Crystal record: LuPt2Al3 (P6/mmm)

This crystal was derived from YPt2Al3 (P6/mmm) by replacing Y by Lu.

How was it computed?
r2SCAN: meta-GGA DFT, gave the structure
PBEsol: plane-wave DFT, relaxed for itself

Computing times, on virtual CPUs of a shared AMD EPYC server
Method | k-points | One run
r2SCAN | 9×9×10 | 51 s on 1 CPU
PBEsol | 9×9×10 | 30 s on 1 CPU
r2SCAN+SOC | 9×9×10 | 1.9 min on 1 CPU
HSE06 | 7×7×8 | 86 s on 4 CPUs
One run is the wall time to compute the 6-atom cell from scratch, at fixed geometry with those k-points, plus any analysis of its bands, orbitals and charges, which differs between methods.

The plasma energy is the unscreened one, from the bands' slopes on the Fermi surface, which was sampled on a fine grid of its own, and not on the k-mesh. It is not the plasmon's energy, which is shifted by transitions between bands. Among metals that have been measured, Drude fits to optical data mostly come within 10% of such values for simple and noble metals. They are up to about 40% lower for transition metals and their compounds, and lower still for strongly correlated ones. The mean over directions is a root mean square. Spin-orbit coupling can matter with Pt: in tests on metals with 5d elements, it lowered the plasma energy by 5% typically and 17% at most. The resistivity is only the part that phonons cause in a perfect, ordered crystal, by the Boltzmann equation with harmonic phonons and no thermal expansion. In tests, half of 74 compounds measured 1.1 to 2 times r2SCAN's value, or 1.2 to 2.1 times PBEsol's, in part from their defects. A quarter measured more, carbides often several times as much, and a few about a third less than was computed. Spin-orbit coupling is left out, and can matter with Pt: in tests with Ta, W, Re, Ir and Pt, leaving it out put the resistivity 4 to 36% low. The mean over directions is the inverse of the mean conductivity, and is near a polycrystal's value.

Where are the atoms?
data_LuPt2Al3
_symmetry_space_group_name_H-M 'P6/mmm'
_symmetry_Int_Tables_number 191
_cell_length_a 5.308
_cell_length_b 5.308
_cell_length_c 4.186
_cell_angle_alpha 90
_cell_angle_beta 90
_cell_angle_gamma 120
loop_
_atom_site_label
_atom_site_fract_x
_atom_site_fract_y
_atom_site_fract_z
Al1 0 0.5 0.5
Lu1 0 0 0
Pt1 0.3333 0.6667 0

What is known of its stability?
At 0 K, r2SCAN finds no imaginary vibration in a supercell of 72 atoms, though the machine-learned potential PET-OMAD-S finds it unstable, with imaginary vibration at the zone centre (down to 33i cm⁻¹).

What does the calculation predict?
Property | r2SCAN | PBEsol
Formation energy (eV/atom) | −1.051 | −0.960
Volume per atom (Å³) | 17.02 | 16.86
Resistivity from phonons at 300 K (mean over directions), in μΩ cm | 25.1 | 26.4
Drude plasma energy (mean over directions), in eV | 5.28 | 5.14

It has no band gap in r2SCAN. It has none in HSE06 either.